Relaxed structures: Mn3Ge

In Mn3Ge, one Ge atom in 6 was replaced by Al or Ga. All runs used one cell of 24 atoms, in which the atoms and the lattice relaxed.

Mn3Ge (P63/mmc), spin-polarized, relaxed in PBE (VASP):
{"group": "P6_3/mmc", "cell": {"a": 5.159, "c": 4.174}, "sites": [["Ge", "2d", "1/3", "2/3", 0.75], ["Mn", "6h", 0.1608, 0.3217, 0.25]]}

Al substituting for Ge in Mn3Ge (P63/mmc), 1 in 6, spin-polarized, relaxed in PBE (VASP):
{"group": "R32", "cell": {"a": 8.948, "c": 12.521}, "sites": [["Al", "3a", 0, 0, 0], ["Ge", "6c", 0, 0, 0.333], ["Ge", "9e", 0, 0.6657, 0.5], ["Mn", "9d", 0, 0.4937, 0], ["Mn", "9e", 0, 0.1716, 0.5], ["Mn", "18f", 0.0006, 0.1732, 0.1665], ["Mn", "18f", 0.0008, 0.4941, 0.3331]]}

Ga substituting for Ge in Mn3Ge (P63/mmc), 1 in 6, spin-polarized, relaxed in PBE (VASP):
{"group": "R32", "cell": {"a": 8.945, "c": 12.522}, "sites": [["Ga", "3a", 0, 0, 0], ["Ge", "6c", 0, 0, 0.3333], ["Ge", "9e", 0, 0.6659, 0.5], ["Mn", "9d", 0, 0.494, 0], ["Mn", "9e", 0, 0.172, 0.5], ["Mn", "18f", 0.0005, 0.173, 0.1668], ["Mn", "18f", 0.0008, 0.494, 0.3332]]}
